Relaxed structures: TiRu5Al4

In TiRu5Al4 at 5 GPa, every Ti atom was replaced by Nb, Hf or W. Each began in the structure of TiRu5Al4, and the atoms and the lattice relaxed at 5 GPa within its symmetry.

NbRu5Al4 (P4/mmm), at 5 GPa, relaxed in r2SCAN (VASP):
{"group": "P4/mmm", "cell": {"a": 3.023, "c": 14.839}, "sites": [["Al", "2g", 0, 0, 0.2093], ["Al", "2g", 0, 0, 0.4018], ["Nb", "1a", 0, 0, 0], ["Ru", "1d", 0.5, 0.5, 0.5], ["Ru", "2h", 0.5, 0.5, 0.1044], ["Ru", "2h", 0.5, 0.5, 0.3026]]}

NbRu5Al4 (P4/mmm), at 5 GPa, relaxed in PBEsol (VASP):
{"group": "P4/mmm", "cell": {"a": 3.012, "c": 14.793}, "sites": [["Al", "2g", 0, 0, 0.2086], ["Al", "2g", 0, 0, 0.4018], ["Nb", "1a", 0, 0, 0], ["Ru", "1d", 0.5, 0.5, 0.5], ["Ru", "2h", 0.5, 0.5, 0.1043], ["Ru", "2h", 0.5, 0.5, 0.3025]]}

NbRu5Al4 (P4/mmm), at 5 GPa, relaxed in MS-PBEl (VASP):
{"group": "P4/mmm", "cell": {"a": 3.024, "c": 14.868}, "sites": [["Al", "2g", 0, 0, 0.2087], ["Al", "2g", 0, 0, 0.4017], ["Nb", "1a", 0, 0, 0], ["Ru", "1d", 0.5, 0.5, 0.5], ["Ru", "2h", 0.5, 0.5, 0.1039], ["Ru", "2h", 0.5, 0.5, 0.3024]]}

HfRu5Al4 (P4/mmm), at 5 GPa, relaxed in r2SCAN (VASP):
{"group": "P4/mmm", "cell": {"a": 3.037, "c": 14.884}, "sites": [["Al", "2g", 0, 0, 0.2081], ["Al", "2g", 0, 0, 0.4025], ["Hf", "1a", 0, 0, 0], ["Ru", "1d", 0.5, 0.5, 0.5], ["Ru", "2h", 0.5, 0.5, 0.1095], ["Ru", "2h", 0.5, 0.5, 0.3048]]}

HfRu5Al4 (P4/mmm), at 5 GPa, relaxed in PBEsol (VASP):
{"group": "P4/mmm", "cell": {"a": 3.027, "c": 14.827}, "sites": [["Al", "2g", 0, 0, 0.2077], ["Al", "2g", 0, 0, 0.4024], ["Hf", "1a", 0, 0, 0], ["Ru", "1d", 0.5, 0.5, 0.5], ["Ru", "2h", 0.5, 0.5, 0.1092], ["Ru", "2h", 0.5, 0.5, 0.3046]]}

HfRu5Al4 (P4/mmm), at 5 GPa, relaxed in MS-PBEl (VASP):
{"group": "P4/mmm", "cell": {"a": 3.037, "c": 14.911}, "sites": [["Al", "2g", 0, 0, 0.2077], ["Al", "2g", 0, 0, 0.4024], ["Hf", "1a", 0, 0, 0], ["Ru", "1d", 0.5, 0.5, 0.5], ["Ru", "2h", 0.5, 0.5, 0.1091], ["Ru", "2h", 0.5, 0.5, 0.3045]]}

WRu5Al4 (P4/mmm), at 5 GPa, relaxed in r2SCAN (VASP):
{"group": "P4/mmm", "cell": {"a": 2.979, "c": 15.028}, "sites": [["Al", "2g", 0, 0, 0.2099], ["Al", "2g", 0, 0, 0.4017], ["Ru", "1d", 0.5, 0.5, 0.5], ["Ru", "2h", 0.5, 0.5, 0.1053], ["Ru", "2h", 0.5, 0.5, 0.3028], ["W", "1a", 0, 0, 0]]}
